Relaxed structures: Ag3ZnIn3

Films of Ag3ZnIn3 with (0001) faces were cut to different thicknesses. Each has the bulk's composition, and bare surfaces. Indices refer to the conventional cell of the ordered crystal (P63/mmc). The in-plane lattice was held at the bulk's, and all atoms relaxed.

Ag3ZnIn3 (P63/mmc), relaxed in PBEsol:
{"group": "P6_3/mmc", "cell": {"a": 8.579, "c": 4.356}, "sites": [["Ag", "6h", 0.1124, 0.5562, 0.75], ["In", "6h", 0.1462, 0.2924, 0.25], ["Zn", "2c", "1/3", "2/3", 0.25]]}

Ag3ZnIn3 (P63/mmc), relaxed in r2SCAN+D3(BJ)-ATM:
{"group": "P6_3/mmc", "cell": {"a": 8.618, "c": 4.372}, "sites": [["Ag", "6h", 0.1121, 0.5561, 0.75], ["In", "6h", 0.1458, 0.2916, 0.25], ["Zn", "2c", "1/3", "2/3", 0.25]]}

The (0001) surface of Ag3ZnIn3 (P63/mmc), 4.5 Å film, relaxed in r2SCAN:
14
Lattice="8.6842 0 0 -4.3421 7.5208 0 0 0 15.2263" pbc="T T F"
Zn 4.342 2.507 6.46
Ag -1.44 4.183 6.509
Ag 1.44 4.183 6.509
Ag 0 6.676 6.509
In 1.959 1.131 6.592
In 6.726 1.131 6.592
In 4.342 5.259 6.592
In 0 2.262 8.634
In -2.383 6.39 8.634
In 2.383 6.39 8.634
Ag 4.342 0.844 8.718
Ag 2.902 3.338 8.718
Ag 5.782 3.338 8.718
Zn 0 5.014 8.767

The (0001) surface of Ag3ZnIn3 (P63/mmc), 4.5 Å film, relaxed in PBEsol:
14
Lattice="8.5829 0 0 -4.2915 7.433 0 0 0 15.2263" pbc="T T F"
In 1.891 1.092 6.523
In 6.691 1.092 6.523
Zn 4.291 2.478 6.525
Ag -1.433 4.128 6.507
Ag 1.433 4.128 6.507
In 4.291 5.249 6.523
Ag 0 6.61 6.507
Ag 4.291 0.823 8.719
In 0 2.184 8.703
Ag 2.858 3.305 8.719
Ag 5.725 3.305 8.719
Zn 0 4.955 8.702
In -2.4 6.341 8.703
In 2.4 6.341 8.703

The (0001) surface of Ag3ZnIn3 (P63/mmc), 4.5 Å film, relaxed in r2SCAN+D3(BJ)-ATM:
14
Lattice="8.6227 0 0 -4.3114 7.4675 0 0 0 15.2263" pbc="T T F"
In 1.906 1.1 6.536
In 6.717 1.1 6.536
Zn 4.311 2.489 6.492
Ag -1.44 4.147 6.496
Ag 1.44 4.147 6.496
In 4.311 5.267 6.536
Ag 0 6.642 6.496
Ag 4.311 0.826 8.731
In 0 2.201 8.69
Ag 2.871 3.321 8.731
Ag 5.752 3.321 8.731
Zn 0 4.978 8.734
In -2.405 6.367 8.69
In 2.405 6.367 8.69

The (0001) surface of Ag3ZnIn3 (P63/mmc), 6.7 Å film, relaxed in r2SCAN:
21
Lattice="8.6842 0 0 -4.3421 7.5208 0 0 0 17.4526" pbc="T T F"
Ag -1.428 4.189 6.542
Ag 1.428 4.189 6.542
Ag 0 6.663 6.542
In 1.931 1.115 6.59
In 6.753 1.115 6.59
Zn 4.342 2.507 6.573
In 4.342 5.291 6.59
Ag 4.342 0.833 8.726
In 0 2.203 8.726
Ag 2.893 3.344 8.726
Ag 5.791 3.344 8.726
Zn 0 5.014 8.726
In -2.434 6.419 8.726
In 2.434 6.419 8.726
In 1.931 1.115 10.863
In 6.753 1.115 10.863
Zn 4.342 2.507 10.88
Ag -1.428 4.189 10.911
Ag 1.428 4.189 10.911
In 4.342 5.291 10.863
Ag 0 6.663 10.911

The (0001) surface of Ag3ZnIn3 (P63/mmc), 6.7 Å film, relaxed in PBEsol:
21
Lattice="8.5829 0 0 -4.2915 7.433 0 0 0 17.4526" pbc="T T F"
In 1.888 1.09 6.557
In 6.694 1.09 6.557
Zn 4.291 2.478 6.587
Ag -1.419 4.136 6.555
Ag 1.419 4.136 6.555
In 4.291 5.252 6.557
Ag 0 6.594 6.555
Ag 4.291 0.825 8.726
In 0 2.17 8.726
Ag 2.86 3.304 8.726
Ag 5.723 3.304 8.726
Zn 0 4.955 8.726
In -2.412 6.348 8.726
In 2.412 6.348 8.726
In 1.888 1.09 10.896
In 6.694 1.09 10.896
Zn 4.291 2.478 10.866
Ag -1.419 4.136 10.898
Ag 1.419 4.136 10.898
In 4.291 5.252 10.896
Ag 0 6.594 10.898

The (0001) surface of Ag3ZnIn3 (P63/mmc), 6.7 Å film, relaxed in r2SCAN+D3(BJ)-ATM:
21
Lattice="8.6227 0 0 -4.3114 7.4675 0 0 0 17.4526" pbc="T T F"
Ag -1.423 4.156 6.527
Ag 1.423 4.156 6.527
Ag 0 6.622 6.527
In 1.899 1.096 6.566
In 6.724 1.096 6.566
Zn 4.311 2.489 6.575
In 4.311 5.275 6.566
Ag 4.311 0.82 8.726
In 0 2.181 8.726
Ag 2.866 3.324 8.726
Ag 5.757 3.324 8.726
Zn 0 4.978 8.726
In -2.423 6.377 8.726
In 2.423 6.377 8.726
In 1.899 1.096 10.887
In 6.724 1.096 10.887
Zn 4.311 2.489 10.878
Ag -1.423 4.156 10.926
Ag 1.423 4.156 10.926
In 4.311 5.275 10.887
Ag 0 6.622 10.926

The (0001) surface of Ag3ZnIn3 (P63/mmc), 8.9 Å film, relaxed in r2SCAN:
28
Lattice="8.6842 0 0 -4.3421 7.5208 0 0 0 19.679" pbc="T T F"
In 1.939 1.12 6.428
In 6.745 1.12 6.428
In 4.342 5.281 6.428
Zn 4.342 2.507 6.568
Ag -1.465 4.168 6.606
Ag 1.465 4.168 6.606
Ag 0 6.705 6.606
In 0 2.144 8.689
Zn 0 5.014 8.706
In -2.485 6.449 8.689
In 2.485 6.449 8.689
Ag 4.342 0.874 8.796
Ag 2.928 3.323 8.796
Ag 5.756 3.323 8.796
Ag -1.414 4.198 10.883
Ag 1.414 4.198 10.883
Ag 0 6.646 10.883
In 1.857 1.072 10.99
In 6.827 1.072 10.99
Zn 4.342 2.507 10.973
In 4.342 5.377 10.99
Ag 4.342 0.816 13.072
Ag 2.877 3.353 13.072
Ag 5.807 3.353 13.072
Zn 0 5.014 13.111
In 0 2.24 13.251
In -2.403 6.401 13.251
In 2.403 6.401 13.251

The (0001) surface of Ag3ZnIn3 (P63/mmc), 8.9 Å film, relaxed in PBEsol:
28
Lattice="8.5829 0 0 -4.2915 7.433 0 0 0 19.679" pbc="T T F"
In 1.889 1.091 6.435
In 6.694 1.091 6.435
In 4.291 5.251 6.435
Zn 4.291 2.478 6.601
Ag -1.452 4.117 6.619
Ag 1.452 4.117 6.619
Ag 0 6.631 6.619
In 0 2.122 8.706
Zn 0 4.955 8.715
In -2.454 6.372 8.706
In 2.454 6.372 8.706
Ag 4.291 0.858 8.797
Ag 2.888 3.288 8.797
Ag 5.694 3.288 8.797
Ag -1.403 4.145 10.882
Ag 1.403 4.145 10.882
Ag 0 6.575 10.882
In 1.838 1.061 10.973
In 6.745 1.061 10.973
Zn 4.291 2.478 10.964
In 4.291 5.311 10.973
Ag 4.291 0.802 13.06
Ag 2.84 3.316 13.06
Ag 5.743 3.316 13.06
Zn 0 4.955 13.078
In 0 2.182 13.244
In -2.402 6.342 13.244
In 2.402 6.342 13.244

The (0001) surface of Ag3ZnIn3 (P63/mmc), 8.9 Å film, relaxed in r2SCAN+D3(BJ)-ATM:
28
Lattice="8.6227 0 0 -4.3114 7.4675 0 0 0 19.679" pbc="T T F"
In 1.894 1.094 6.426
In 6.729 1.094 6.426
In 4.311 5.28 6.426
Zn 4.311 2.489 6.577
Ag -1.461 4.135 6.595
Ag 1.461 4.135 6.595
Ag 0 6.665 6.595
In 0 2.125 8.702
Zn 0 4.978 8.705
In -2.471 6.405 8.702
In 2.471 6.405 8.702
Ag 4.311 0.861 8.794
Ag 2.901 3.303 8.794
Ag 5.722 3.303 8.794
Ag -1.41 4.164 10.885
Ag 1.41 4.164 10.885
Ag 0 6.607 10.885
In 1.84 1.062 10.977
In 6.783 1.062 10.977
Zn 4.311 2.489 10.974
In 4.311 5.343 10.977
Ag 4.311 0.802 13.084
Ag 2.851 3.333 13.084
Ag 5.772 3.333 13.084
Zn 0 4.978 13.102
In 0 2.187 13.253
In -2.417 6.374 13.253
In 2.417 6.374 13.253

The (0001) surface of Ag3ZnIn3 (P63/mmc), 11.1 Å film, relaxed in r2SCAN:
35
Lattice="8.6842 0 0 -4.3421 7.5208 0 0 0 21.9053" pbc="T T F"
In 1.94 1.12 6.368
In 6.744 1.12 6.368
In 4.342 5.281 6.368
Zn 4.342 2.507 6.625
Ag -1.459 4.172 6.632
Ag 1.459 4.172 6.632
Ag 0 6.698 6.632
In 0 2.13 8.658
In -2.497 6.456 8.658
In 2.497 6.456 8.658
Ag 4.342 0.852 8.821
Ag 2.909 3.334 8.821
Ag 5.775 3.334 8.821
Zn 0 5.014 8.752
In 1.88 1.085 10.953
In 6.805 1.085 10.953
Zn 4.342 2.507 10.953
Ag -1.413 4.198 10.953
Ag 1.413 4.198 10.953
In 4.342 5.35 10.953
Ag 0 6.646 10.953
Ag 4.342 0.852 13.084
Ag 2.909 3.334 13.084
Ag 5.775 3.334 13.084
In 0 2.13 13.247
Zn 0 5.014 13.153
In -2.497 6.456 13.247
In 2.497 6.456 13.247
Zn 4.342 2.507 15.281
Ag -1.459 4.172 15.273
Ag 1.459 4.172 15.273
Ag 0 6.698 15.273
In 1.94 1.12 15.537
In 6.744 1.12 15.537
In 4.342 5.281 15.537

The (0001) surface of Ag3ZnIn3 (P63/mmc), 11.1 Å film, relaxed in PBEsol:
35
Lattice="8.5829 0 0 -4.2915 7.433 0 0 0 21.9053" pbc="T T F"
In 1.89 1.091 6.369
In 6.693 1.091 6.369
In 4.291 5.251 6.369
Ag -1.445 4.121 6.649
Ag 1.445 4.121 6.649
Ag 0 6.624 6.649
Zn 4.291 2.478 6.655
In 0 2.109 8.681
In -2.465 6.378 8.681
In 2.465 6.378 8.681
Ag 4.291 0.84 8.827
Ag 2.873 3.297 8.827
Ag 5.71 3.297 8.827
Zn 0 4.955 8.768
In 1.857 1.072 10.953
In 6.726 1.072 10.953
Zn 4.291 2.478 10.953
Ag -1.403 4.146 10.953
Ag 1.403 4.146 10.953
In 4.291 5.289 10.953
Ag 0 6.575 10.953
Ag 4.291 0.84 13.078
Ag 2.873 3.297 13.078
Ag 5.71 3.297 13.078
Zn 0 4.955 13.137
In 0 2.109 13.224
In -2.465 6.378 13.224
In 2.465 6.378 13.224
Zn 4.291 2.478 15.25
Ag -1.445 4.121 15.256
Ag 1.445 4.121 15.256
Ag 0 6.624 15.256
In 1.89 1.091 15.536
In 6.693 1.091 15.536
In 4.291 5.251 15.536

The (0001) surface of Ag3ZnIn3 (P63/mmc), 11.1 Å film, relaxed in r2SCAN+D3(BJ)-ATM:
35
Lattice="8.6227 0 0 -4.3114 7.4675 0 0 0 21.9053" pbc="T T F"
In 1.894 1.094 6.354
In 6.729 1.094 6.354
In 4.311 5.28 6.354
Zn 4.311 2.489 6.622
Ag -1.454 4.139 6.62
Ag 1.454 4.139 6.62
Ag 0 6.657 6.62
In 0 2.105 8.679
Zn 0 4.978 8.75
In -2.488 6.415 8.679
In 2.488 6.415 8.679
Ag 4.311 0.841 8.817
Ag 2.884 3.313 8.817
Ag 5.739 3.313 8.817
In 1.866 1.077 10.953
In 6.757 1.077 10.953
Zn 4.311 2.489 10.953
Ag -1.409 4.165 10.953
Ag 1.409 4.165 10.953
In 4.311 5.313 10.953
Ag 0 6.605 10.953
Ag 4.311 0.841 13.089
Ag 2.884 3.313 13.089
Ag 5.739 3.313 13.089
In 0 2.105 13.227
Zn 0 4.978 13.155
In -2.488 6.415 13.227
In 2.488 6.415 13.227
Zn 4.311 2.489 15.284
Ag -1.454 4.139 15.285
Ag 1.454 4.139 15.285
Ag 0 6.657 15.285
In 1.894 1.094 15.551
In 6.729 1.094 15.551
In 4.311 5.28 15.551
